Relaxed structures: Co5Mo3

In Co5Mo3, every Co atom was replaced by Ti, Nb or Ta. Each began in the structure of Co5Mo3, and the atoms and the lattice relaxed within its symmetry.

Ti5Mo3 (P4/mmm), relaxed in HSE06:
{"group": "P4/mmm", "cell": {"a": 3.24, "c": 12.443}, "sites": [["Mo", "1b", 0, 0, 0.5], ["Mo", "2h", 0.5, 0.5, 0.1294], ["Ti", "1a", 0, 0, 0], ["Ti", "2g", 0, 0, 0.2311], ["Ti", "2h", 0.5, 0.5, 0.3859]]}

Nb5Mo3 (P4/mmm), relaxed in HSE06:
{"group": "P4/mmm", "cell": {"a": 3.216, "c": 12.978}, "sites": [["Mo", "1b", 0, 0, 0.5], ["Mo", "2h", 0.5, 0.5, 0.1247], ["Nb", "1a", 0, 0, 0], ["Nb", "2g", 0, 0, 0.243], ["Nb", "2h", 0.5, 0.5, 0.3795]]}

Ta5Mo3 (P4/mmm), relaxed in HSE06:
{"group": "P4/mmm", "cell": {"a": 3.228, "c": 12.973}, "sites": [["Mo", "1b", 0, 0, 0.5], ["Mo", "2h", 0.5, 0.5, 0.1246], ["Ta", "1a", 0, 0, 0], ["Ta", "2g", 0, 0, 0.2419], ["Ta", "2h", 0.5, 0.5, 0.3806]]}
